Relaxed structures: Mg6MnO8

The amount of Na in Mg6MnO8 was varied, by putting it in place of one Mg atom in cells of 60 and 15 atoms. In each cell the atoms and the lattice relaxed.

Mg6MnO8 (Fm-3m), spin-polarized, relaxed in r2SCAN:
{"group": "Fm-3m", "cell": {"a": 8.363}, "sites": [["Mg", "24d", 0, 0.25, 0.25], ["Mn", "4a", 0, 0, 0], ["O", "8c", 0.25, 0.25, 0.25], ["O", "24e", 0, 0, 0.2284]]}

Na substituting for Mg in Mg6MnO8 (Fm-3m), 4.17% Na, spin-polarized, relaxed in r2SCAN:
{"group": "Cmmm", "cell": {"a": 11.845, "b": 11.872, "c": 8.391}, "sites": [["Mg", "2b", 0, 0.5, 0], ["Mg", "2c", 0, 0.5, 0.5], ["Mg", "2d", 0, 0, 0.5], ["Mg", "4e", 0.25, 0.25, 0], ["Mg", "4f", 0.25, 0.25, 0.5], ["Mg", "16r", 0.1241, 0.1241, 0.251], ["Mg", "16r", 0.125, 0.375, 0.25], ["Mn", "4h", 0.2497, 0.5, 0.5], ["Mn", "4i", 0, 0.2482, 0], ["Na", "2a", 0, 0, 0], ["O", "4k", 0, 0, 0.2618], ["O", "4l", 0, 0.5, 0.2506], ["O", "8m", 0.25, 0.25, 0.2503], ["O", "8n", 0, 0.2496, 0.2276], ["O", "8o", 0.2499, 0.5, 0.2715], ["O", "8p", 0.1128, 0.3654, 0], ["O", "8p", 0.1168, 0.1447, 0], ["O", "8q", 0.1356, 0.3861, 0.5], ["O", "8q", 0.1376, 0.1145, 0.5]]}

Na substituting for Mg in Mg6MnO8 (Fm-3m), 4.17% Na, spin-polarized, relaxed in PBEsol:
{"group": "Cmmm", "cell": {"a": 11.849, "b": 11.896, "c": 8.399}, "sites": [["Mg", "2b", 0, 0.5, 0], ["Mg", "2c", 0, 0.5, 0.5], ["Mg", "2d", 0, 0, 0.5], ["Mg", "4e", 0.25, 0.25, 0], ["Mg", "4f", 0.25, 0.25, 0.5], ["Mg", "16r", 0.1239, 0.1242, 0.2505], ["Mg", "16r", 0.1251, 0.375, 0.2499], ["Mn", "4h", 0.2499, 0.5, 0.5], ["Mn", "4i", 0, 0.2489, 0], ["Na", "2a", 0, 0, 0], ["O", "4k", 0, 0, 0.262], ["O", "4l", 0, 0.5, 0.2507], ["O", "8m", 0.25, 0.25, 0.2504], ["O", "8n", 0, 0.2501, 0.2276], ["O", "8o", 0.25, 0.5, 0.2719], ["O", "8p", 0.1126, 0.3654, 0], ["O", "8p", 0.116, 0.1454, 0], ["O", "8q", 0.1359, 0.3865, 0.5], ["O", "8q", 0.138, 0.1141, 0.5]]}

Na substituting for Mg in Mg6MnO8 (Fm-3m), 16.7% Na, spin-polarized, relaxed in r2SCAN:
{"group": "Immm", "cell": {"a": 5.91, "b": 6.047, "c": 8.458}, "sites": [["Mg", "2b", 0, 0.5, 0.5], ["Mg", "8k", 0.25, 0.25, 0.25], ["Mn", "2a", 0, 0, 0], ["Na", "2d", 0, 0.5, 0], ["O", "4i", 0, 0, 0.2281], ["O", "4j", 0, 0.5, 0.2619], ["O", "8n", 0.2267, 0.2124, 0]]}

Na substituting for Mg in Mg6MnO8 (Fm-3m), 16.7% Na, spin-polarized, relaxed in PBEsol:
{"group": "Immm", "cell": {"a": 5.911, "b": 6.059, "c": 8.472}, "sites": [["Mg", "2b", 0, 0.5, 0.5], ["Mg", "8k", 0.25, 0.25, 0.25], ["Mn", "2a", 0, 0, 0], ["Na", "2d", 0, 0.5, 0], ["O", "4i", 0, 0, 0.2279], ["O", "4j", 0, 0.5, 0.2619], ["O", "8n", 0.2257, 0.2116, 0]]}
